Tetragonal Y2HgAl from first principles

This crystal was derived from Y2ZnAl (P4/mmm) by replacing Zn by Hg.

VASP relaxed the cell in PBEsol, with PBE PAW potentials (Al, Y_sv, Hg), a 500 eV cutoff, Gaussian smearing of 0.1 eV. That geometry also served for the hybrid HSE06 (VASP). A copy was also relaxed with the machine-learned potential PET-OMat-S and r2SCAN (GPAW).

Computing times, on virtual CPUs of a shared AMD EPYC server
Method | k-points | One run
PBEsol (VASP) | 10×10×5 | not given
r2SCAN (GPAW) | 10×10×5 | 1.8 min on 4 CPUs
MS1 (VASP) | 10×10×5 | not given
HSE06 (VASP) | 10×10×4 | not given
HSE12 (VASP) | 10×10×4 | not given
PET-OMat-S | n/a | under 1 s on 1 CPU
One run is the wall time to compute the 4-atom cell from scratch, at fixed geometry with those k-points, plus any analysis of its bands, orbitals and charges, which differs between methods. HSE06 (VASP) takes its exact exchange from every second k-point along each axis. HSE12 (VASP) takes its exact exchange from every second k-point along each axis.

The Fermi velocity is from interpolated bands, which at times puts it 10 to 20% too low. HSE06 tends to make a metal's bands too wide and its moments too large, so a GGA is often nearer to measurement. The density of states is a broadened average over interpolated bands, and can be 20% or more from the value at the Fermi level itself.

data_Y2HgAl
_symmetry_space_group_name_H-M 'P4/mmm'
_symmetry_Int_Tables_number 123
_cell_length_a 3.573
_cell_length_b 3.573
_cell_length_c 7.437
_cell_angle_alpha 90
_cell_angle_beta 90
_cell_angle_gamma 90
loop_
_atom_site_label
_atom_site_fract_x
_atom_site_fract_y
_atom_site_fract_z
Al1 0.5 0.5 0.5
Hg1 0.5 0.5 0
Y1 0 0 0.2554

Property | PBEsol | HSE06 | PET-OMat-S | r2SCAN
Formation energy (eV/atom) | −0.523 | n/a | −0.478 | −0.533
Volume per atom (Å³) | 23.73 | n/a | 24.71 | 24.51
Bulk modulus (GPa) | 71 | n/a | 63 | 69
Density of states at E_F (states/eV per atom) | 0.61 | 0.33 | n/a | 0.49
Shear modulus (GPa) | 34 | n/a | 32 | 35
Debye temperature from elasticity (K) | 252 | n/a | 245 | 259
Highest phonon at Γ (cm⁻¹) | 234 | n/a | 227 | 238
Mean Fermi velocity (10⁵ m/s) | 3.5 | 6.1 | n/a | 4.3

It has no band gap in PBEsol, and the states at the Fermi level are mainly Y d. It has none in HSE06 or HSE12 either.

At 0 K, PBEsol finds no imaginary vibration at the zone centre.